Relaxed structures: BaSrTi2O6

Biaxial strain was applied to BaSrTi2O6 in the (001) plane. Positive strain is tensile. The atoms and the rest of the lattice relaxed, so that the only stress is the imposed one.

BaSrTi2O6 (P4mm), -1.6% biaxial strain in the (001) plane, relaxed in PBE (Quantum ESPRESSO):
{"group": "P4mm", "cell": {"a": 5.52, "c": 4.208}, "sites": [["Ba", "1b", 0.5, 0.5, 0.411], ["O", "2c", 0, 0.5, 0.4589], ["O", "4d", 0.2473, 0.2473, 0.947], ["Sr", "1a", 0, 0, 0.3812], ["Ti", "2c", 0, 0.5, 0.891]]}

BaSrTi2O6 (P4mm), -0.8% biaxial strain in the (001) plane, relaxed in PBE (Quantum ESPRESSO):
{"group": "P4mm", "cell": {"a": 5.565, "c": 4.133}, "sites": [["Ba", "1b", 0.5, 0.5, 0.4149], ["O", "2c", 0, 0.5, 0.4535], ["O", "4d", 0.2469, 0.2469, 0.9437], ["Sr", "1a", 0, 0, 0.3915], ["Ti", "2c", 0, 0.5, 0.8959]]}

BaSrTi2O6 (P4mm), +0.8% biaxial strain in the (001) plane, relaxed in PBE (Quantum ESPRESSO):
{"group": "P4mm", "cell": {"a": 5.655, "c": 4.034}, "sites": [["Ba", "1b", 0.5, 0.5, 0.4192], ["O", "2c", 0, 0.5, 0.4465], ["O", "4d", 0.2464, 0.2464, 0.9394], ["Sr", "1a", 0, 0, 0.4034], ["Ti", "2c", 0, 0.5, 0.9033]]}

BaSrTi2O6 (P4mm), +1.6% biaxial strain in the (001) plane, relaxed in PBE (Quantum ESPRESSO):
{"group": "P4mm", "cell": {"a": 5.7, "c": 3.997}, "sites": [["Ba", "1b", 0.5, 0.5, 0.4206], ["O", "2c", 0, 0.5, 0.444], ["O", "4d", 0.2463, 0.2463, 0.9379], ["Sr", "1a", 0, 0, 0.4072], ["Ti", "2c", 0, 0.5, 0.9064]]}

BaSrTi2O6 (P4mm), +1.6% biaxial strain in the (001) plane, other dimensions held, relaxed in PBE (Quantum ESPRESSO):
{"group": "P4mm", "cell": {"a": 5.7, "c": 4.077}, "sites": [["Ba", "1b", 0.5, 0.5, 0.4169], ["O", "2c", 0, 0.5, 0.4518], ["O", "4d", 0.2468, 0.2468, 0.9417], ["Sr", "1a", 0, 0, 0.3936], ["Ti", "2c", 0, 0.5, 0.8997]]}
